Relaxed structures: KMnSb

In KMnSb, every Sb atom was replaced by P, As or Bi. Each began in the structure of KMnSb, and the atoms and the lattice relaxed within its symmetry.

KMnSb (P4/nmm), spin-polarized, relaxed in r2SCAN+rVV10 (VASP):
{"group": "P4/nmm", "origin": 2, "cell": {"a": 4.633, "c": 8.117}, "sites": [["K", "2c", 0.25, 0.25, 0.3494], ["Mn", "2a", 0.25, 0.75, 0], ["Sb", "2c", 0.25, 0.25, 0.8069]]}

KMnP (P4/nmm), spin-polarized, relaxed in PBEsol (VASP):
{"group": "P4/nmm", "origin": 2, "cell": {"a": 3.868, "c": 10.377}, "sites": [["K", "2c", 0.25, 0.25, 0.2875], ["Mn", "2a", 0.25, 0.75, 0], ["P", "2c", 0.25, 0.25, 0.8787]]}

KMnBi (P4/nmm), spin-polarized, relaxed in r2SCAN+rVV10 (VASP):
{"group": "P4/nmm", "origin": 2, "cell": {"a": 4.72, "c": 8.241}, "sites": [["Bi", "2c", 0.25, 0.25, 0.8005], ["K", "2c", 0.25, 0.25, 0.3466], ["Mn", "2a", 0.25, 0.75, 0]]}

KMnAs (P4/nmm), held on the lattice of KMnSb, spin-polarized, relaxed in PBEsol (VASP):
{"group": "P4/nmm", "origin": 2, "cell": {"a": 4.501, "c": 8.179}, "sites": [["As", "2c", 0.25, 0.25, 0.8438], ["K", "2c", 0.25, 0.25, 0.3231], ["Mn", "2a", 0.25, 0.75, 0]]}
